Trigonal Sn8C7Ge from first principles

Sn8C7Ge was derived from Si8C7Ge (P3m1; itself made from SiC by substitution) by replacing Si by Sn.

How was it computed?
We optimised the atoms and lattice with plane-wave rev-vdW-DF2 in VASP, keeping the symmetry.

Computing times, on virtual CPUs of a shared server
Method | k-points | One run
rev-vdW-DF2 (VASP) | 11×11×1 | 1.9 min on 12 CPUs
r2SCAN (VASP) | 11×11×1 | 18 min on 1 CPU
One run is the wall time to compute the 16-atom cell from scratch, at fixed geometry with those k-points, plus any analysis of its bands, orbitals and charges, which differs between methods.

An atom moved by 0.9 Å as the cell relaxed, so its bonds may not be those that it was built with. The density of states is a broadened average over interpolated bands, and can be 20% or more from the value at the Fermi level itself. The orbitals' densities at the program's own Fermi level add up to more than the rev-vdW-DF2 density of states. Two such values in three are over 10% too low, and some by half. The formation energy's elemental references include diamond-cubic C.

Where are the atoms?
The crystal is trigonal (P3m1). Its primitive cell in extended XYZ format, in Å:
16
Lattice="3.633 0 0 -1.8165 3.1462 0 0 0 24.5761" pbc="T T T"
C 1.816 1.049 4.92
C 1.816 1.049 20.739
C 0 0 14.9
C 0 2.098 23.652
C 0 0 1.993
C 0 2.098 17.816
C 1.816 1.049 11.984
Sn 0 2.098 21.45
Sn 0 2.098 15.62
Sn 0 0 24.362
Sn 1.816 1.049 18.535
Sn 1.816 1.049 9.781
Sn 0 2.098 5.628
Sn 0 0 12.704
Sn 1.816 1.049 2.699
Ge 0 2.098 8.307

What does the calculation predict?
Method | Formation energy (eV/atom) | Volume per atom (Å³) | Density of states within 0.4 eV of E_F (states/eV per atom)
rev-vdW-DF2 | 0.755 | 17.56 | 0.13

It has no band gap in rev-vdW-DF2.

What is known of its stability?
In rev-vdW-DF2 it is unstable against its elements.